IrNiC (Fdd2)

The starting structure is that of IrPdB (Fdd2), with Pd replaced by Ni, and B replaced by C.

Method
VASP relaxed the atoms and the lattice in PBE, with PBE PAW potentials (C, Ni_pv, Ir), a 520 eV cutoff, Gaussian smearing of 0.1 eV and 6×6×6 k-points along the computed cell's own vectors. The spins are collinear and spin–orbit coupling is left out, so no moment has an orbital part. An atom's moment is the part within a sphere round it, so the atoms' moments needn't add up to the cell's.

Computing times, on virtual CPUs of a shared server
Method | k-points | Work | Runs | Total CPU time
PBE (VASP) | 6×6×6 | 1 cell of 12 atoms, relaxed | 6 | 4.4 h
A total includes any relaxation, mostly from another method's geometry, and further runs for band edges, spin states, other properties or references, whose cells and meshes can differ.

The PBE formation energy is against the pure elements, each relaxed by the same method, and has no fitted corrections. In a test on known compounds, such values lay typically 0.05 eV per atom from measured enthalpies, and over 0.18 in one case of ten.

Structure
The crystal is orthorhombic, Fdd2 (No. 43), with a = 8.836 Å, b = 9.942 Å, c = 6.181 Å. These and the sites are of the conventional cell, and the computed one has 12 atoms.

Element | Site | Position | Spin moment in PBE (μB)
C | 16b | 0.2041, 0.0601, 0.1972 | 0.00
Ni | 16b | 0.0856, 0.3957, 0.1680 | 0.00
Ir | 16b | 0.0025, 0.1451, 0.2736 | 0.00

Results
Property | Method and value
Net spin moment of the 12-atom cell | PBE gives 0.00 μB
Formation energy | PBE gives 0.413 eV/atom
Volume | PBE gives 11.31 Å³ per atom

In PBE the state given has no atom with a moment of 0.1 μB or more, and no gap or one of under 0.1 eV. Its spins started with sizes of 1.5 μB on Ni. The crystal was first relaxed from a start with parallel spins, and two other patterns of signs were then tried at that geometry. Both ended with much the same moments as the first. An order that wasn't tried may lie lower. The relaxation kept the symmetry of the atoms and their starting spins. Any distortions of under 0.02 Å were then averaged out.

As the formation energy is positive, the crystal is unstable against its elements in this method.